Relaxed structures: Ca2B2SiO7

In Ca2B2SiO7, one Ca atom in 8 was replaced by Sr, Y or Bi. All runs used one cell of 48 atoms, in which the atoms and the lattice relaxed.

Ca2B2SiO7 (P-421m), relaxed in r2SCAN+D3(BJ):
{"group": "P-42_1m", "cell": {"a": 7.083, "c": 4.787}, "sites": [["B", "4e", 0.1331, 0.3669, 0.9614], ["Ca", "4e", 0.1602, 0.6602, 0.4895], ["O", "2c", 0, 0.5, 0.8411], ["O", "4e", 0.1444, 0.3556, 0.2491], ["O", "8f", 0.0788, 0.1763, 0.812], ["Si", "2a", 0, 0, 0]]}

Sr substituting for Ca in Ca2B2SiO7 (P-421m), 1 in 8, relaxed in HSE06:
48
Lattice="7.1188 -0.0177 4.8635 -0.0045 7.1056 4.8439 -7.1056 0.0045 4.8439" pbc="T T T"
Ca -1.147 2.421 2.471
O 0.971 2.58 3.671
O -1.237 0.548 3.934
O -2.981 2.294 3.948
B -2.58 0.932 4.651
B 4.521 0.921 4.701
Si 0.003 -0.006 4.861
Si 3.556 3.548 4.861
B 0.923 2.628 5.048
B -0.954 4.504 5.041
O -0.014 3.565 5.644
O -6.578 1.281 5.693
O 0.564 1.258 5.743
O -4.832 3.027 5.693
O 2.292 2.986 5.743
O -2.309 4.119 5.74
O -0.569 5.859 5.74
O -2.464 1.006 6.025
O 2.545 6.015 6.025
O 4.6 1.009 6.078
Sr -4.687 1.136 7.223
Ca 2.422 1.129 7.229
Ca -2.411 5.961 7.22
Ca -1.134 2.405 7.336
Ca -5.976 4.702 7.315
Ca 1.146 4.685 7.336
O 1.017 2.534 8.478
O -1.026 4.577 8.503
O 6.088 4.563 8.523
O -1.246 0.543 8.798
O -2.968 2.284 8.838
O -4.103 4.792 8.778
O 3.008 4.796 8.798
O -5.849 6.536 8.792
O 1.267 6.519 8.838
O -3.551 7.102 8.928
O 3.593 7.059 8.989
B -4.487 6.135 9.495
B 2.625 6.135 9.545
Si 3.567 3.542 9.69
B 0.937 2.613 9.858
B -0.948 4.498 9.882
O -0.003 3.553 10.455
O -2.297 4.117 10.599
O -0.567 5.848 10.599
O 2.537 6.056 10.922
Ca -2.393 5.944 12.085
Si 0.004 7.089 14.533

Sr substituting for Ca in Ca2B2SiO7 (P-421m), 1 in 8, relaxed in PBEsol:
48
Lattice="7.122 -0.0189 4.8315 -0.0047 7.1079 4.8106 -7.1079 0.0047 4.8106" pbc="T T T"
Ca -1.144 2.425 2.453
O 0.972 2.579 3.633
O -1.238 0.549 3.886
O -2.98 2.293 3.905
B -2.579 0.934 4.616
B 4.526 0.923 4.666
Si 0.001 -0.005 4.828
Si 3.557 3.551 4.828
B 0.927 2.624 5.018
B -0.955 4.506 5.012
O -0.012 3.564 5.615
O -6.581 1.282 5.669
O 0.566 1.258 5.723
O -4.833 3.029 5.669
O 2.293 2.986 5.723
O -2.308 4.124 5.72
O -0.572 5.86 5.72
O -2.46 1.009 5.996
O 4.604 1.012 6.05
O 2.542 6.012 5.996
Sr -4.684 1.132 7.173
Ca 2.426 1.125 7.18
Ca -2.416 5.968 7.171
Ca -1.131 2.409 7.287
Ca -5.982 4.7 7.263
Ca 1.142 4.682 7.287
O 1.021 2.531 8.41
O -1.031 4.582 8.432
O 6.089 4.565 8.455
O -1.245 0.546 8.72
O -4.105 4.795 8.697
O 3.006 4.796 8.72
O -5.849 6.537 8.715
O -2.964 2.285 8.763
O 1.266 6.516 8.763
O -3.554 7.105 8.857
O 3.597 7.057 8.921
B -4.49 6.135 9.427
B 2.623 6.133 9.477
Si 3.572 3.543 9.623
B 0.939 2.612 9.796
B -0.949 4.501 9.818
O -0.003 3.555 10.395
O -2.296 4.121 10.545
O -0.569 5.848 10.545
O 2.535 6.055 10.86
Ca -2.396 5.947 12.005
Si 0.004 7.087 14.434

Y substituting for Ca in Ca2B2SiO7 (P-421m), 1 in 8, spin-polarized, relaxed in r2SCAN+D3(BJ):
48
Lattice="7.1056 -0.0308 4.8479 -0.0022 7.077 4.8056 -7.077 0.0022 4.8056" pbc="T T T"
Ca -1.13 2.383 2.446
O 1.052 2.485 3.635
O -1.235 0.552 3.943
O -2.971 2.281 3.906
O 3.541 -0.004 4.082
B -2.588 0.917 4.623
B 4.516 0.912 4.682
Si 3.555 3.53 4.85
B 0.96 2.577 5.033
B -0.928 4.465 4.976
O -6.519 1.292 5.629
O -4.829 2.982 5.629
O 0.011 3.527 5.572
O 0.575 1.238 5.738
O 2.3 2.963 5.738
O -2.277 4.092 5.685
O -0.555 5.814 5.685
O -2.538 0.981 6.008
O 2.556 6.076 6.008
O 4.608 0.952 6.062
Y -4.707 1.17 7.143
Ca 2.427 1.111 7.2
Ca -2.389 5.927 7.16
Ca -1.174 2.407 7.268
Ca -5.923 4.67 7.252
Ca 1.131 4.711 7.268
O 0.995 2.543 8.382
O 6.111 4.502 8.443
O -1.036 4.573 8.457
O -1.224 0.514 8.739
O -4.092 4.774 8.749
O 3.024 4.762 8.739
O -5.821 6.511 8.711
O -2.92 2.258 8.826
O 1.279 6.458 8.826
O -3.533 7.07 8.832
B -4.457 6.127 9.429
B 2.623 6.099 9.488
Si 3.574 3.508 9.64
Si 0.005 7.059 9.655
B 0.925 2.612 9.754
B -0.946 4.483 9.835
O 0.002 3.535 10.388
O -2.287 4.097 10.567
O -0.559 5.824 10.567
O 2.584 6.007 10.868
Ca -2.371 5.908 12.029
Si 0.027 7.04 14.445

Bi substituting for Ca in Ca2B2SiO7 (P-421m), 1 in 8, spin-polarized, relaxed in HSE06:
48
Lattice="7.1305 -0.0379 4.9218 -0.0051 7.0977 4.8727 -7.0977 0.0051 4.8727" pbc="T T T"
Bi 2.339 1.207 2.452
Ca -1.158 2.408 2.465
O 0.984 2.562 3.703
O -1.21 0.529 3.957
O -2.966 2.281 3.968
O 3.484 0.062 4.193
B -2.558 0.901 4.669
B 4.532 0.931 4.781
Si 3.584 3.56 4.933
B 0.952 2.594 5.112
B -0.93 4.476 5.066
O -6.594 1.322 5.627
O -4.868 3.048 5.627
O 0.01 3.537 5.673
O 0.595 1.238 5.772
O 2.308 2.952 5.772
O -2.288 4.089 5.768
O -0.542 5.834 5.768
O -2.419 0.957 6.037
O 2.589 5.965 6.037
O 4.631 0.935 6.162
Ca 2.44 1.106 7.304
Ca -5.96 4.71 7.337
Ca -2.39 5.936 7.261
Ca -1.165 2.397 7.386
Ca 1.149 4.711 7.386
O 0.982 2.565 8.485
O 6.125 4.514 8.608
O -1.054 4.601 8.607
O -4.08 4.762 8.829
O -5.832 6.518 8.841
O -1.262 0.46 8.871
O 3.086 4.808 8.871
O -2.816 2.298 9.039
O 1.248 6.363 9.039
O -3.536 7.082 8.964
B -4.453 6.109 9.541
B 2.61 6.112 9.654
Si 3.602 3.524 9.753
Si -0.019 7.06 9.805
B 0.917 2.63 9.869
B -0.96 4.506 9.986
O -0.008 3.554 10.525
O -2.295 4.135 10.733
O -0.589 5.842 10.733
O 2.606 6.013 11.034
Ca -2.404 5.95 12.208
Si 0.017 7.043 14.626

Bi substituting for Ca in Ca2B2SiO7 (P-421m), 1 in 8, spin-polarized, relaxed in r2SCAN+D3(BJ):
48
Lattice="7.1201 -0.0401 4.8957 -0.0052 7.0852 4.8438 -7.0852 0.0052 4.8438" pbc="T T T"
Ca -1.151 2.407 2.449
O 0.978 2.562 3.676
O -1.2 0.522 3.92
O -2.963 2.28 3.932
O 3.479 0.061 4.176
B -2.549 0.899 4.636
B 4.526 0.931 4.758
Si 3.581 3.554 4.908
B -0.928 4.468 5.039
B 0.951 2.589 5.086
O -6.59 1.321 5.596
O -4.861 3.05 5.596
O 0.009 3.531 5.649
O -2.289 4.079 5.747
O -0.539 5.829 5.747
O 0.594 1.23 5.75
O 2.31 2.946 5.75
O -2.408 0.955 6.004
O 2.585 5.948 6.004
O 4.628 0.929 6.138
Ca -2.386 5.926 7.22
Ca 2.44 1.1 7.263
Bi -4.748 1.208 7.274
Ca -1.16 2.393 7.343
Ca -5.952 4.697 7.292
Ca 1.147 4.7 7.343
Ca 4.682 5.938 7.301
O 0.983 2.557 8.426
O 6.112 4.508 8.555
O -1.053 4.594 8.554
O -1.255 0.454 8.806
O -4.068 4.746 8.763
O 3.086 4.795 8.806
O -5.825 6.508 8.775
O -3.529 7.069 8.907
O -2.802 2.298 8.985
O 1.242 6.342 8.985
B -4.444 6.095 9.48
B 2.604 6.099 9.602
Si 3.599 3.517 9.695
B 0.914 2.626 9.808
Si -0.019 7.044 9.751
B -0.959 4.499 9.933
O -0.008 3.548 10.468
O -2.296 4.13 10.688
O -0.59 5.836 10.688
O 2.606 5.998 10.981
Si 0.018 7.026 14.539
